Lu4SnC2Sb (P-6m2)

This crystal was built from Sc4SnC2Sb (P-6m2) by replacing Sc by Lu.

We optimised the atoms and lattice with plane-wave r2SCAN, keeping the symmetry. For comparison we relaxed it with the hybrid HSE06, PBEsol and the machine-learned potential PET-OMAD-S.

Computing times, on virtual CPUs of a shared AMD EPYC server
Method | k-points | One run
r2SCAN | 12×12×3 | 93 s on 1 CPU
PBEsol | 12×12×3 | 69 s on 1 CPU
r2SCAN+SOC | 12×12×3 | 1.9 min on 2 CPUs
HSE12s | 10×10×3 | 79 s on 8 CPUs
HSE06 | 10×10×3 | 68 s on 8 CPUs
PET-OMAD-S | n/a | under 1 s on 1 CPU
One run is the wall time to compute the 8-atom cell from scratch, at fixed geometry with those k-points, plus any analysis of its bands, orbitals and charges, which differs between methods.

The formation energy's elemental references include diamond-cubic C. HSE06 tends to make a metal's bands too wide and its moments too large, so a GGA is often nearer to measurement. The density of states is a broadened average over interpolated bands, and can be 20% or more from the value at the Fermi level itself.

The crystal is hexagonal (P-6m2). Its primitive cell in extended XYZ format, in Å:
8
Lattice="3.5495 0 0 -1.7747 3.0739 0 0 0 14.9103" pbc="T T T"
C 1.775 1.025 3.798
C 1.775 1.025 11.113
Lu 0 0 5.056
Lu 0 0 9.854
Lu 0 2.049 2.499
Lu 0 2.049 12.412
Sn 0 0 0
Sb 0 2.049 7.455

Property | r2SCAN | HSE06 | PBEsol | PET-OMAD-S
Formation energy (eV/atom) | −0.815 | −0.749 | −0.699 | −0.639
Volume per atom (Å³) | 20.34 | 20.61 | 19.73 | 19.62
Bulk modulus (GPa) | n/a | 94 | 95 | 84
Density of states at E_F (states/eV per atom) | 0.28 | 0.23 | 0.33 | n/a
Shear modulus (GPa) | n/a | 63 | 63 | 52
Debye temperature from elasticity (K) | n/a | 305 | 305 | 277
Highest phonon at Γ (cm⁻¹) | 509 | 524 | 514 | 482

It has no band gap in r2SCAN. It has none in HSE12s or HSE06 either.

At 0 K, r2SCAN finds no imaginary vibration at the zone centre.